Mn5In2Al (I4/mmm)

Mn5In2Al was derived from Mn5Ga2Al (I4/mmm) by replacing Ga by In.

PBEsol: plane-wave DFT (VASP), gave the structure
HSE06: hybrid DFT (our DFT code), at the PBEsol geometry
MACE-MPA-0: machine-learned potential, relaxed for itself

Computing times, on virtual CPUs of a shared AMD EPYC server
Method | k-points | One run
PBEsol (VASP) | 10×10×10 | not given
v2-sregTM (VASP) | 10×10×10 | not given
r2SCAN (our DFT code) | 10×10×10 | 1.9 min on 1 CPU
HSE06 (our DFT code) | 8×8×8 | 40 s on 16 CPUs
HISS (our DFT code) | 8×8×8 | 46 s on 16 CPUs
MACE-MPA-0 | n/a | under 1 s on 1 CPU
PBEsol+DMFT (w2dynamics) | 10×10×10 | not given
One run is the wall time to compute the 8-atom cell from scratch, at fixed geometry with those k-points, plus any analysis of its bands, orbitals and charges, which differs between methods. DMFT's k-points and times are for primitive cells, which can have fewer atoms, and one run covers its bands and all the iterations of its loop.

The formation energy's elemental references include antiferromagnetic fcc Mn. The anisotropy is the energy with the spins across an axis, as a mean over such directions, less that with them along it. Here that axis is the crystal's main axis of symmetry. It is the spin-orbit part alone, with no dipolar or shape energy, for a perfectly ordered crystal at 0 K, from the magnetic force theorem on a finer k-mesh than the one listed (in the first method, 16×16×16). In tests on 17 metals, PBEsol gave the measured sign for 16, but came within a factor of two for only 10. HSE06 tends to make a metal's bands too wide and its moments too large, so a GGA is often nearer to measurement. The spins were started parallel, and another order may lie lower.

The crystal is tetragonal (I4/mmm). Its primitive cell in fractional coordinates:
a, b, c = 3.956, 3.956, 7.6 Å; α, β, γ = 105.09°, 105.09°, 90°
Al 0.5 0.5 0
Mn 0 0 0
Mn 0.8913 0.3913 0.7825
Mn 0.1087 0.6087 0.2175
Mn 0.3913 0.8913 0.7825
Mn 0.6087 0.1087 0.2175
In 0.7509 0.7509 0.5018
In 0.2491 0.2491 0.4982

At 0 K, PBEsol in our DFT code finds no imaginary vibration at the zone centre. In PBEsol it is unstable against its elements.

Method | Formation energy (eV/atom) | Spin moment per atom (μB) | Volume per atom (Å³) | Magnetocrystalline anisotropy (positive for an easy axis), in meV/atom
PBEsol | 0.139 | 1.24 | 13.82 | 0.100
HSE06 | n/a | 2.21 | n/a | n/a
MACE-MPA-0 | 0.053 | n/a | 15.00 | n/a

It has no band gap in PBEsol, and the states at the Fermi level are mainly Mn d. It has none in HSE06 or HISS either. Dynamical mean-field theory (PBEsol+DMFT in w2dynamics; U = 6 eV and J = 0.76 eV on Mn d) describes the paramagnet at 600 K. Such results depend on U and J. The paramagnet is a bad metal, in which d electrons of Mn scatter too strongly to form quasiparticles, so it has no mass enhancement. It has unscreened d moments of up to 2.6 μB.